Relaxed structures: Sr2ZnO2I2

Sheets with different numbers of (001) layers were taken from layered Sr2ZnO2I2, stacked as in the bulk. Indices refer to the conventional cell of the ordered crystal (I4/mmm). Each sheet stands free in vacuum, and its atoms and in-plane lattice relaxed.

Sr2ZnO2I2 (I4/mmm), relaxed in rVV10 (our DFT code):
{"group": "I4/mmm", "cell": {"a": 4.169, "c": 19.265}, "sites": [["I", "4e", 0, 0, 0.1721], ["O", "4c", 0, 0.5, 0], ["Sr", "4e", 0, 0, 0.4154], ["Zn", "2a", 0, 0, 0]]}

Sr2ZnO2I2 (I4/mmm), relaxed in r2SCAN+D3(BJ) (our DFT code):
{"group": "I4/mmm", "cell": {"a": 4.115, "c": 19.301}, "sites": [["I", "4e", 0, 0, 0.1693], ["O", "4c", 0, 0.5, 0], ["Sr", "4e", 0, 0, 0.4169], ["Zn", "2a", 0, 0, 0]]}

A sheet of Sr2ZnO2I2 (I4/mmm), 1 layer, relaxed in HSE06+D3 (VASP):
7
Lattice="4.1184 0 0 0 4.1184 0 0 0 19.6328" pbc="T T F"
I 0 0 6.52
Sr 2.059 2.059 8.209
Zn 0 0 9.816
O 2.059 0 9.816
O 0 2.059 9.816
Sr 2.059 2.059 11.424
I 0 0 13.113

A sheet of Sr2ZnO2I2 (I4/mmm), 1 layer, relaxed in rVV10 (our DFT code):
7
Lattice="4.1589 0 0 0 4.1589 0 0 0 19.6328" pbc="T T F"
I 0 0 6.472
Sr 2.079 2.079 8.183
Zn 0 0 9.816
O 2.079 0 9.816
O 0 2.079 9.816
Sr 2.079 2.079 11.45
I 0 0 13.161

A sheet of Sr2ZnO2I2 (I4/mmm), 1 layer, relaxed in r2SCAN+D3(BJ) (our DFT code):
7
Lattice="4.1101 0 0 0 4.1101 0 0 0 19.6328" pbc="T T F"
I 0 0 6.522
Sr 2.055 2.055 8.21
Zn 0 0 9.816
O 2.055 0 9.816
O 0 2.055 9.816
Sr 2.055 2.055 11.423
I 0 0 13.111

A sheet of Sr2ZnO2I2 (I4/mmm), 2 layers, relaxed in HSE06+D3 (VASP):
14
Lattice="4.1197 0 0 0 4.1197 0 0 0 29.2651" pbc="T T F"
I 0 0 6.353
Sr 2.06 2.06 8.041
Zn 0 0 9.648
O 2.06 0 9.648
O 0 2.06 9.648
Sr 2.06 2.06 11.255
I 0 0 12.931
I 2.06 2.06 16.335
Sr 0 0 18.01
O 2.06 0 19.617
O 0 2.06 19.617
Zn 2.06 2.06 19.617
Sr 0 0 21.224
I 2.06 2.06 22.912

A sheet of Sr2ZnO2I2 (I4/mmm), 2 layers, relaxed in rVV10 (our DFT code):
14
Lattice="4.1636 0 0 0 4.1636 0 0 0 29.2651" pbc="T T F"
I 0 0 6.464
Sr 2.082 2.082 8.173
Zn 0 0 9.804
O 2.082 0 9.805
O 0 2.082 9.805
Sr 2.082 2.082 11.437
I 0 0 13.127
I 2.082 2.082 16.138
Sr 0 0 17.828
O 2.082 0 19.46
O 0 2.082 19.46
Zn 2.082 2.082 19.462
Sr 0 0 21.092
I 2.082 2.082 22.801

A sheet of Sr2ZnO2I2 (I4/mmm), 2 layers, relaxed in r2SCAN+D3(BJ) (our DFT code):
14
Lattice="4.1123 0 0 0 4.1123 0 0 0 29.2651" pbc="T T F"
I 0 0 6.507
Sr 2.056 2.056 8.194
Zn 0 0 9.8
O 2.056 0 9.799
O 0 2.056 9.799
Sr 2.056 2.056 11.404
I 0 0 13.071
I 2.056 2.056 16.194
Sr 0 0 17.861
O 2.056 0 19.466
O 0 2.056 19.466
Zn 2.056 2.056 19.465
Sr 0 0 21.071
I 2.056 2.056 22.758

A sheet of Sr2ZnO2I2 (I4/mmm), 3 layers, relaxed in HSE06+D3 (VASP):
21
Lattice="4.1253 0 0 0 4.1253 0 0 0 38.8973" pbc="T T F"
I 0 0 6.488
Sr 2.063 2.063 8.169
Zn 0 0 9.775
O 2.063 0 9.774
O 0 2.063 9.774
Sr 2.063 2.063 11.374
I 0 0 13.026
I 2.063 2.063 16.197
Sr 0 0 17.849
O 2.063 0 19.449
O 0 2.063 19.449
Zn 2.063 2.063 19.449
Sr 0 0 21.049
I 2.063 2.063 22.7
I 0 0 25.871
Sr 2.063 2.063 27.523
Zn 0 0 29.122
O 2.063 0 29.124
O 0 2.063 29.124
Sr 2.063 2.063 30.729
I 0 0 32.409

A sheet of Sr2ZnO2I2 (I4/mmm), 3 layers, relaxed in rVV10 (our DFT code):
21
Lattice="4.168 0 0 0 4.168 0 0 0 38.8973" pbc="T T F"
I 0 0 6.535
Sr 2.084 2.084 8.241
Zn 0 0 9.871
O 2.084 0 9.872
O 0 2.084 9.872
Sr 2.084 2.084 11.501
I 0 0 13.182
I 2.084 2.084 16.14
Sr 0 0 17.82
O 2.084 0 19.449
O 0 2.084 19.449
Zn 2.084 2.084 19.449
Sr 0 0 21.078
I 2.084 2.084 22.757
I 0 0 25.715
Sr 2.084 2.084 27.396
Zn 0 0 29.026
O 2.084 0 29.026
O 0 2.084 29.026
Sr 2.084 2.084 30.657
I 0 0 32.363

A sheet of Sr2ZnO2I2 (I4/mmm), 3 layers, relaxed in r2SCAN+D3(BJ) (our DFT code):
21
Lattice="4.1139 0 0 0 4.1139 0 0 0 38.8973" pbc="T T F"
I 0 0 6.535
Sr 2.057 2.057 8.22
Zn 0 0 9.825
O 2.057 0 9.824
O 0 2.057 9.824
Sr 2.057 2.057 11.427
I 0 0 13.088
I 2.057 2.057 16.185
Sr 0 0 17.847
O 2.057 0 19.449
O 0 2.057 19.449
Zn 2.057 2.057 19.449
Sr 0 0 21.051
I 2.057 2.057 22.713
I 0 0 25.81
Sr 2.057 2.057 27.471
Zn 0 0 29.073
O 2.057 0 29.073
O 0 2.057 29.073
Sr 2.057 2.057 30.678
I 0 0 32.362
